Relaxed structures: Cd3SSe2

Films of Cd3SSe2 with (11-20) faces were cut to different thicknesses. Each has the bulk's composition, and bare surfaces. Indices refer to the conventional cell of the ordered crystal (P-3m1). On the cubic axes of the simpler crystal in which S and Se aren't told apart, (11-20) is of the type {110}. The in-plane lattice was held at the bulk's, and all atoms relaxed.

The (11-20) surface of Cd3SSe2 (P-3m1), 3.9 Å film, relaxed in PBEsol (VASP):
12
Lattice="9.6453 0 0 0 6.8034 0 0 0 14.9653" pbc="T T F"
Se 6.41 1.14 6.254
Se 3.235 5.663 6.254
S 0 3.402 6.475
Cd 1.592 1.215 7.024
Cd 4.823 3.402 6.982
Cd 8.054 5.588 7.024
Cd 8.054 2.187 7.941
Cd 1.592 4.617 7.941
Cd 4.823 0 7.984
S 0 0 8.491
Se 3.235 2.261 8.711
Se 6.41 4.542 8.711

The (11-20) surface of Cd3SSe2 (P-3m1), 5.9 Å film, relaxed in PBEsol (VASP):
18
Lattice="9.6453 0 0 0 6.8034 0 0 0 16.9306" pbc="T T F"
Se 6.477 1.091 6.475
Se 3.168 5.712 6.475
S 0 3.402 6.601
Cd 4.823 3.402 6.553
Cd 1.509 1.198 6.658
Cd 8.136 5.605 6.658
S 0 0 8.465
Cd 4.823 0 8.465
Cd 8.08 2.239 8.465
Se 3.227 2.291 8.465
Se 6.418 4.513 8.465
Cd 1.565 4.564 8.465
Cd 1.509 1.198 10.272
S 0 3.402 10.33
Cd 8.136 5.605 10.272
Cd 4.823 3.402 10.377
Se 6.477 1.091 10.455
Se 3.168 5.712 10.455

The (11-20) surface of Cd3SSe2 (P-3m1), 7.9 Å film, relaxed in PBEsol (VASP):
24
Lattice="9.6453 0 0 0 6.8034 0 0 0 18.8958" pbc="T T F"
Se 6.46 1.458 6.043
Se 3.185 5.345 6.043
S 0 3.402 6.698
Cd 4.823 3.402 6.69
Cd 1.46 1.338 6.972
Cd 8.185 5.465 6.972
Cd 4.823 0 7.487
Cd 7.904 2.153 8.176
Cd 1.741 4.65 8.176
S 0 0 8.471
Se 3.342 2 8.582
Se 6.303 4.804 8.582
Se 6.303 1.402 10.314
Se 3.342 5.402 10.314
S 0 3.402 10.425
Cd 1.741 1.249 10.72
Cd 7.904 5.555 10.72
Cd 4.823 3.402 11.409
Cd 8.185 2.063 11.923
Cd 1.46 4.74 11.923
S 0 0 12.198
Cd 4.823 0 12.206
Se 3.185 1.944 12.853
Se 6.46 4.86 12.853
